Relaxed structures: TiN

In TiN, one N atom in 16 was replaced by O or Cl. All runs used one cell of 32 atoms, in which the atoms and the lattice relaxed.

Cl substituting for N in TiN (Fm-3m), 1 in 16, relaxed in PBE (VASP):
{"group": "Im-3m", "cell": {"a": 8.616}, "sites": [["Cl", "2a", 0, 0, 0], ["N", "6b", 0, 0, 0.5], ["N", "24h", 0, 0.2487, 0.2487], ["Ti", "8c", 0.25, 0.25, 0.25], ["Ti", "12d", 0, 0.25, 0.5], ["Ti", "12e", 0, 0, 0.2781]]}
